Relaxed structures: KNaHg2Br6

Films of KNaHg2Br6 with (11-20) faces were cut to different thicknesses. Each has the bulk's composition, and bare surfaces. Indices refer to the conventional cell of the ordered crystal (R-3). The in-plane lattice was held at the bulk's, and all atoms relaxed.

KNaHg2Br6 (R-3), relaxed in HSE06:
{"group": "R-3", "cell": {"a": 7.213, "c": 24.139}, "sites": [["Br", "18f", 0.0078, 0.3528, 0.5656], ["Hg", "6c", 0, 0, 0.1728], ["K", "3a", 0, 0, 0], ["Na", "3b", 0, 0, 0.5]]}

The (11-20) surface of KNaHg2Br6 (R-3), 3.6 Å film, relaxed in r2SCAN:
10
Lattice="11.485 0.0222 0 -2.5662 8.6028 0 0 0 15.5322" pbc="T T F"
Br 3.894 7.319 6.451
Hg 1.507 6.95 7.004
Br 1.42 4.119 7.178
Br -0.887 7.324 7.456
Na -1.283 4.301 7.766
K 4.459 4.312 7.766
Br 9.806 1.301 8.076
Br 7.498 4.506 8.354
Hg 7.412 1.675 8.528
Br 5.025 1.306 9.081

The (11-20) surface of KNaHg2Br6 (R-3), 3.6 Å film, relaxed in PBEsol:
10
Lattice="11.4197 -0.0005 0 -2.5685 8.5601 0 0 0 15.5322" pbc="T T F"
Br 3.877 7.259 6.497
Hg 1.5 6.843 7.004
Br 1.414 4.067 7.206
Br -0.889 7.259 7.399
Na -1.284 4.28 7.766
K 4.426 4.28 7.766
Br 9.74 1.3 8.133
Br 7.437 4.493 8.326
Hg 7.351 1.717 8.528
Br 4.974 1.301 9.036

The (11-20) surface of KNaHg2Br6 (R-3), 3.6 Å film, relaxed in HSE06:
10
Lattice="11.5808 0.0041 0 -2.6013 8.6796 0 0 0 15.5322" pbc="T T F"
Br 3.832 7.299 6.355
Hg 1.459 6.874 6.874
Br 1.425 4.095 7.249
Br -0.931 7.299 7.271
Na -1.301 4.34 7.766
K 4.49 4.342 7.766
Br 9.91 1.385 8.262
Br 7.555 4.589 8.284
Hg 7.52 1.81 8.659
Br 5.148 1.384 9.177

The (11-20) surface of KNaHg2Br6 (R-3), 7.1 Å film, relaxed in r2SCAN:
20
Lattice="11.485 0.0222 0 -2.5662 8.6028 0 0 0 19.0868" pbc="T T F"
Br 4.756 6.576 6.365
Br 1.39 4.563 6.724
Br 10.418 1.269 7.587
Hg 1.848 6.824 7.81
Hg 6.065 8.039 7.928
Br 5.155 0.651 8.101
Na -1.224 4.165 8.12
K 4.352 3.838 8.337
Br 7.471 4.86 8.512
Br -0.876 7.057 8.744
Br 2.769 5.858 10.343
Br 5.907 8.077 10.575
K 0.107 0.475 10.75
Na 5.684 0.148 10.967
Br -0.695 3.661 10.986
Hg 7.313 4.899 11.159
Hg 0.045 6.091 11.277
Br 5.526 3.065 11.5
Br 0.504 8.352 12.363
Br 8.623 6.362 12.722

The (11-20) surface of KNaHg2Br6 (R-3), 7.1 Å film, relaxed in PBEsol:
20
Lattice="11.4197 -0.0005 0 -2.5685 8.5601 0 0 0 19.0868" pbc="T T F"
Br 4.643 6.523 6.407
Br 1.368 4.545 6.734
Br 10.359 1.162 7.668
Hg 1.844 6.781 7.863
Hg 6.06 7.86 7.982
Br 5.162 0.648 8.128
Na -1.223 4.137 8.123
K 4.313 3.813 8.325
Br 7.419 4.974 8.463
Br -0.856 7.041 8.735
Br 2.713 5.799 10.352
Br 5.858 7.866 10.624
K 0.113 0.467 10.762
Na 5.649 0.143 10.964
Br -0.736 3.632 10.959
Hg 7.217 4.979 11.105
Hg 0.013 6.059 11.224
Br 5.486 3.118 11.418
Br 0.489 8.295 12.353
Br 8.633 6.316 12.679

The (11-20) surface of KNaHg2Br6 (R-3), 10.7 Å film, relaxed in r2SCAN:
30
Lattice="11.485 0.0222 0 -2.5662 8.6028 0 0 0 22.6414" pbc="T T F"
Br 9.777 1.62 6.229
Br 4.451 6.705 6.404
Br 1.017 4.932 6.537
Hg 5.779 8.577 7.537
K 4.027 3.754 7.989
Hg 1.769 6.828 7.975
Na 10.337 3.654 8.182
Br 4.626 0.631 8.633
Br 7.417 4.02 8.781
Br 1.173 2.487 9.633
Br -0.817 5.929 9.999
Br 8.466 0.147 10.101
Br 3.24 5.869 10.28
K 0 0 11.321
Na 5.742 0.011 11.321
Hg 7.898 4.137 11.287
Hg 1.02 4.488 11.355
Br 5.679 2.756 12.361
Br 0.452 8.478 12.54
Br 9.736 2.696 12.643
Br 7.746 6.138 13.009
Br 1.502 4.605 13.861
Br 4.293 7.994 14.009
Na -1.419 4.971 14.46
Hg 7.15 1.797 14.667
K 4.892 4.871 14.653
Hg 3.139 0.047 15.105
Br 7.902 3.693 16.105
Br 4.468 1.92 16.237
Br -0.858 7.005 16.412

The (11-20) surface of KNaHg2Br6 (R-3), 10.7 Å film, relaxed in PBEsol:
30
Lattice="11.4197 -0.0005 0 -2.5685 8.5601 0 0 0 22.6414" pbc="T T F"
Br 9.314 1.786 6.141
Br 4.388 6.669 6.471
Br 0.997 4.891 6.554
Hg 8.147 0.086 7.592
K 4 3.716 8.004
Hg 1.825 6.747 8.001
Na 10.235 3.623 8.164
Br 4.621 0.616 8.625
Br 7.351 3.994 8.851
Br 1.142 2.446 9.599
Br -0.832 5.888 10.009
Br 8.411 0.144 10.124
Br 3.191 5.809 10.27
K 0 0 11.321
Na 5.71 0 11.321
Hg 7.884 4.136 11.324
Hg 0.967 4.424 11.317
Br 5.66 2.751 12.372
Br 0.44 8.416 12.518
Br 9.683 2.672 12.632
Br 7.71 6.114 13.042
Br 1.5 4.566 13.791
Br 4.23 7.943 14.016
Na -1.383 4.937 14.477
Hg 7.026 1.813 14.64
K 4.852 4.844 14.638
Hg 0.704 8.474 15.05
Br 7.854 3.668 16.087
Br 4.463 1.891 16.17
Br -0.463 6.774 16.5

The (11-20) surface of KNaHg2Br6 (R-3), 10.7 Å film, relaxed in HSE06:
30
Lattice="11.5808 0.0041 0 -2.6013 8.6796 0 0 0 22.6414" pbc="T T F"
Br 9.916 1.644 6.171
Br 4.523 6.809 6.351
Br 1.107 4.998 6.49
Hg 5.91 8.655 7.443
Hg 1.78 6.929 7.896
K 4.158 3.836 7.977
Na 10.47 3.698 8.142
Br 4.563 0.628 8.622
Br 7.542 4.041 8.827
Br 1.165 2.538 9.644
Br 8.558 0.072 10.009
Br -0.785 6.014 9.951
Br 3.232 5.947 10.224
K 0 0 11.321
Na 5.79 0.002 11.321
Hg 7.947 4.098 11.344
Hg 1.032 4.586 11.297
Br 5.748 2.737 12.418
Br 0.421 8.612 12.632
Br 9.765 2.669 12.69
Br 7.815 6.146 12.998
Br 1.438 4.642 13.814
Br 4.417 8.055 14.02
Na -1.49 4.986 14.499
Hg 7.2 1.755 14.745
K 4.821 4.848 14.665
Hg 3.07 0.029 15.198
Br 7.873 3.686 16.151
Br 4.456 1.875 16.291
Br -0.937 7.039 16.47

The (11-20) surface of KNaHg2Br6 (R-3), 14.2 Å film, relaxed in r2SCAN:
40
Lattice="11.485 0.0222 0 -2.5662 8.6028 0 0 0 26.196" pbc="T T F"
Br 9.831 1.894 6.131
Br 1.285 5.14 6.409
Br 4.72 7.132 6.436
K 4.351 4.065 7.66
Na -1.212 4.353 7.72
Hg 2.164 7.135 7.727
Hg 8.841 0.36 7.813
Br 7.469 4.52 8.367
Br 4.835 0.904 8.626
Br -0.827 6.919 9.404
Br 2.924 5.709 10.113
Br -0.842 3.005 10.248
Br 6.171 8.116 10.161
Hg 8.046 3.976 10.861
Na 3.417 8.453 11.179
Hg 0.272 5.528 11.266
K 0.077 0.259 11.821
Br 6.192 2.593 12.047
Br 8.809 5.76 12.662
Br 0.808 8.431 12.723
Br 1.086 4.484 13.473
Br 4.569 7.178 13.534
Br 9.752 1.742 14.149
K 4.383 4.053 14.375
Hg 1.621 7.387 14.93
Na 9.961 4.484 15.017
Hg 7.898 0.359 15.335
Br 5.302 1.308 15.948
Br 7.207 4.821 16.035
Br -1.03 7.206 16.083
Br 2.72 5.996 16.792
Br -0.375 3.408 17.57
Br 5.909 8.418 17.829
Hg 7.103 3.975 18.383
K 0.108 0.248 18.536
Hg -0.271 5.78 18.469
Na 3.105 8.562 18.476
Br 8.658 5.805 19.76
Br 0.608 7.775 19.787
Br 6.114 2.441 20.065

The (11-20) surface of KNaHg2Br6 (R-3), 14.2 Å film, relaxed in PBEsol:
40
Lattice="11.4197 -0.0005 0 -2.5685 8.5601 0 0 0 26.196" pbc="T T F"
Br 9.116 2.038 6.134
Br 4.528 6.845 6.396
Br 1.137 4.934 6.496
Hg 8.229 0.306 7.699
K 4.251 3.936 7.808
Na 9.984 4.33 7.759
Hg 2 6.92 7.825
Br 5.033 0.804 8.442
Br 7.265 4.696 8.612
Br -0.765 6.949 9.337
Br 5.996 8.238 10.122
Br 2.813 5.649 10.172
Br -0.883 3.083 10.321
Hg 7.979 3.845 10.968
Na 3.31 8.41 11.171
Hg 0.177 5.58 11.344
K 0.007 0.22 11.638
Br 6.131 2.548 12.181
Br 8.87 5.734 12.643
Br 0.727 8.323 12.67
Br 1.13 4.517 13.526
Br 4.406 7.105 13.553
Br 9.714 1.732 14.015
K 4.419 4.06 14.558
Hg 1.68 7.26 14.852
Na 9.967 4.43 15.025
Hg 7.867 0.435 15.228
Br 5.308 1.197 15.875
Br -0.956 7.191 16.024
Br 7.281 4.601 16.074
Br 2.622 5.891 16.859
Br 6.012 8.144 17.584
Br -0.608 3.476 17.754
K 0.174 0.344 18.388
Hg -0.143 5.92 18.371
Na 3.293 8.509 18.437
Hg 7.616 3.973 18.497
Br 0.72 7.906 19.7
Br 8.749 5.995 19.8
Br 6.73 2.241 20.062

The (11-20) surface of KNaHg2Br6 (R-3), 14.2 Å film, relaxed in HSE06:
40
Lattice="11.5808 0.0041 0 -2.6013 8.6796 0 0 0 26.196" pbc="T T F"
Br 10.176 1.633 6.093
Br 4.699 7.048 6.288
Br 1.347 5.003 6.381
Hg 8.93 0.06 7.567
Hg 2.108 7.056 7.633
Na -1.111 4.108 7.706
K 4.502 4.031 7.791
Br 7.67 4.486 8.216
Br 4.686 0.744 8.461
Br -0.864 6.781 9.474
Br 6.159 8.115 10.001
Br 2.929 5.764 10.068
Br 10.678 2.911 10.338
Hg 8.134 3.981 10.749
Na 3.41 8.551 11.091
Hg 0.31 5.459 11.279
Br 6.026 2.72 11.649
K 11.453 0.095 11.936
Br 8.752 5.612 12.707
Br 0.777 8.511 12.718
Br 1.111 4.511 13.478
Br 4.717 7.413 13.489
K 4.617 4.251 14.26
Br 10.044 1.626 14.547
Hg 1.579 7.563 14.917
Na 10.06 4.475 15.105
Hg 7.937 0.365 15.447
Br 5.393 1.435 15.858
Br -1.041 7.258 16.128
Br 7.31 4.911 16.195
Br 2.753 6.241 16.722
Br -0.196 3.598 17.735
Br 5.8 8.539 17.98
K -0.012 0.311 18.405
Na 5.601 0.234 18.49
Hg 7.14 4.286 18.629
Hg -0.219 5.966 18.563
Br 0.541 8.019 19.815
Br 8.77 5.977 19.908
Br 5.895 2.713 20.103
